Computed properties of TaIrCoCu (F-43m)

This crystal was modelled from TiIrCoAl (F-43m) by replacing Al by Cu, then replacing Ti by Ta.

Structure relaxed by PBEsol in the program GPAW. Also run on that structure: the hybrid HSE06 (VASP). Relaxed separately: the machine-learned potential MACE-MPA-0 and r2SCAN (VASP).

Computing times, on virtual CPUs of a shared AMD EPYC server
Method | k-points | One run
PBEsol (GPAW) | 11×11×11 | 63 s on 2 CPUs
r2SCAN (VASP) | 11×11×11 | not given
MS-PBEl (VASP) | 11×11×11 | not given
HSE06 (VASP) | 10×10×10 | not given
MACE-MPA-0 | n/a | under 1 s on 1 CPU
One run is the wall time to compute the 4-atom cell from scratch, at fixed geometry with those k-points, plus any analysis of its bands, orbitals and charges, which differs between methods. HSE06 (VASP) takes its exact exchange from every second k-point along each axis.

The properties listed below are for a state with no moment on Co. The Fermi velocity is from interpolated bands, which at times puts it 10 to 20% too low. HSE06 tends to make a metal's bands too wide and its moments too large, so a GGA is often nearer to measurement. The density of states is a broadened average over interpolated bands, and can be 20% or more from the value at the Fermi level itself.

Formation energy (eV/atom): PBEsol gives −0.237, MACE-MPA-0 gives −0.232, r2SCAN gives −0.237
Volume per atom (Å³): PBEsol gives 13.40, MACE-MPA-0 gives 13.87, r2SCAN gives 13.55
Bulk modulus (GPa): r2SCAN gives 257
Density of states at E_F (states/eV per atom): PBEsol gives 0.36, HSE06 gives 0.09, r2SCAN gives 0.34
Shear modulus (GPa): r2SCAN gives 63
Highest phonon at Γ (cm⁻¹): MACE-MPA-0 gives 193, r2SCAN gives 219
Mean Fermi velocity (10⁵ m/s): PBEsol gives 3.3, r2SCAN gives 3.2

It has no band gap in PBEsol. It has none in HSE06 either.

At 0 K, r2SCAN finds no imaginary vibration at the zone centre, though MACE-MPA-0 finds almost no stiffness against one strain.

{"space_group": "F-43m (No. 216)", "abc_angstrom": [5.984, 5.984, 5.984], "angles": [90, 90, 90], "sites": [["Cu", "4b", 0, 0, 0.5], ["Ta", "4a", 0, 0, 0], ["Co", "4c", 0.25, 0.25, 0.25], ["Ir", "4d", 0.25, 0.25, 0.75]]}